Relaxed structures: SrTiO3

In SrTiO3, every Ti atom was replaced by Zr or Hf. Each began in the structure of SrTiO3, and the atoms and the lattice relaxed within its symmetry.

SrZrO3 (Pm-3m), held on the lattice of SrTiO3, relaxed in PBEsol (Quantum ESPRESSO):
{"group": "Pm-3m", "cell": {"a": 3.892}, "sites": [["O", "3c", 0, 0.5, 0.5], ["Sr", "1a", 0, 0, 0], ["Zr", "1b", 0.5, 0.5, 0.5]]}
